Relaxed structures: CdHg3Se4

In CdHg3Se4, every Cd atom was replaced by Mg or Zn. Each began in the structure of CdHg3Se4, and the atoms and the lattice relaxed within its symmetry.

CdHg3Se4 (I-42m), relaxed in r2SCAN:
{"group": "I-42m", "cell": {"a": 6.17, "c": 12.345}, "sites": [["Cd", "2b", 0, 0, 0.5], ["Hg", "2a", 0, 0, 0], ["Hg", "4d", 0, 0.5, 0.25], ["Se", "8i", 0.2486, 0.2486, 0.6243]]}

MgHg3Se4 (I-42m), relaxed in r2SCAN:
{"group": "I-42m", "cell": {"a": 6.122, "c": 12.242}, "sites": [["Hg", "2a", 0, 0, 0], ["Hg", "4d", 0, 0.5, 0.25], ["Mg", "2b", 0, 0, 0.5], ["Se", "8i", 0.2431, 0.2431, 0.6218]]}

MgHg3Se4 (I-42m), relaxed in PBEsol:
{"group": "I-42m", "cell": {"a": 6.081, "c": 12.174}, "sites": [["Hg", "2a", 0, 0, 0], ["Hg", "4d", 0, 0.5, 0.25], ["Mg", "2b", 0, 0, 0.5], ["Se", "8i", 0.2448, 0.2448, 0.6225]]}

ZnHg3Se4 (I-42m), relaxed in r2SCAN:
{"group": "I-42m", "cell": {"a": 6.052, "c": 12.078}, "sites": [["Hg", "2a", 0, 0, 0], ["Hg", "4d", 0, 0.5, 0.25], ["Se", "8i", 0.2345, 0.2345, 0.6181], ["Zn", "2b", 0, 0, 0.5]]}

ZnHg3Se4 (I-42m), held on the lattice of CdHg3Se4, relaxed in r2SCAN:
{"group": "I-42m", "cell": {"a": 6.17, "c": 12.345}, "sites": [["Hg", "2a", 0, 0, 0], ["Hg", "4d", 0, 0.5, 0.25], ["Se", "8i", 0.2347, 0.2347, 0.6182], ["Zn", "2b", 0, 0, 0.5]]}

ZnHg3Se4 (I-42m), held on the lattice of CdHg3Se4, relaxed in PBEsol:
{"group": "I-42m", "cell": {"a": 6.119, "c": 12.245}, "sites": [["Hg", "2a", 0, 0, 0], ["Hg", "4d", 0, 0.5, 0.25], ["Se", "8i", 0.2354, 0.2354, 0.6185], ["Zn", "2b", 0, 0, 0.5]]}
